Relaxed structures: TiSiC2

The amount of Sb in TiSiC2 was varied, by putting it in place of one Ti atom in cells of 32 and 16 atoms. In each cell the atoms and the lattice relaxed.

Sb substituting for Ti in TiSiC2 (P63mc), 12.5% Sb, spin-polarized, relaxed in PBEsol (VASP):
{"group": "P3m1", "cell": {"a": 6.431, "c": 10.515}, "sites": [["C", "1a", 0, 0, 0.4814], ["C", "1a", 0, 0, 0.9903], ["C", "1b", "1/3", "2/3", 0.7586], ["C", "1c", "2/3", "1/3", 0.2579], ["C", "3d", 0, 0.5, 0.9924], ["C", "3d", 0.0009, 0.5004, 0.4883], ["C", "3d", 0.1659, 0.3318, 0.2557], ["C", "3d", 0.3412, 0.1706, 0.7623], ["Sb", "1a", 0, 0, 0.6847], ["Si", "1b", "1/3", "2/3", 0.9398], ["Si", "1c", "2/3", "1/3", 0.4376], ["Si", "3d", 0.1699, 0.3399, 0.4326], ["Si", "3d", 0.3341, 0.1671, 0.9424], ["Ti", "1a", 0, 0, 0.1895], ["Ti", "3d", 0.0009, 0.5004, 0.6899], ["Ti", "3d", 0.5006, 0.0013, 0.1924]]}

Sb substituting for Ti in TiSiC2 (P63mc), 25% Sb, spin-polarized, relaxed in PBEsol (VASP) (doubtful):
16
Lattice="3.2262 0 0 -1.6131 2.7939 0 0 0 21.2508" pbc="T T T"
Ti 0 0 1.855
C 0 1.863 2.575
Si 0 1.863 4.402
C 0 0 4.977
Sb 0 0 7.276
C 1.613 0.931 8.295
Si 1.613 0.931 10.247
C 0 0 10.706
Ti 0 0 12.853
C 0 1.863 13.478
Si 0 1.863 15.357
C 0 0 15.868
Ti 0 0 17.977
C 1.613 0.931 18.616
Si 1.613 0.931 20.494
C 0 0 21.011
